Relaxed structures: Mo4SSe5Te2

In Mo4SSe5Te2, every Mo atom was replaced by Ti, Zr, Hf or Re. Each began in the structure of Mo4SSe5Te2, and the atoms and the lattice relaxed within its symmetry.

Hf4SSe5Te2 (Pm), held on the lattice of Mo4SSe5Te2, relaxed in PBE+D3(BJ) (VASP):
{"group": "Pm", "cell": {"a": 5.74, "b": 3.314, "c": 12.896, "beta": 90.01}, "sites": [["Hf", "1a", 0.0018, 0, 0.2574], ["Hf", "1a", 0.3347, 0, 0.7265], ["Hf", "1b", 0.501, 0.5, 0.2581], ["Hf", "1b", 0.8292, 0.5, 0.7288], ["S", "1b", 0.4991, 0.5, 0.6076], ["Se", "1a", 0.3345, 0, 0.1199], ["Se", "1a", 0.3349, 0, 0.3944], ["Se", "1a", 0.998, 0, 0.5953], ["Se", "1b", 0.8333, 0.5, 0.3936], ["Se", "1b", 0.8342, 0.5, 0.1198], ["Te", "1a", 0.0008, 0, 0.8989], ["Te", "1b", 0.4986, 0.5, 0.8997]]}
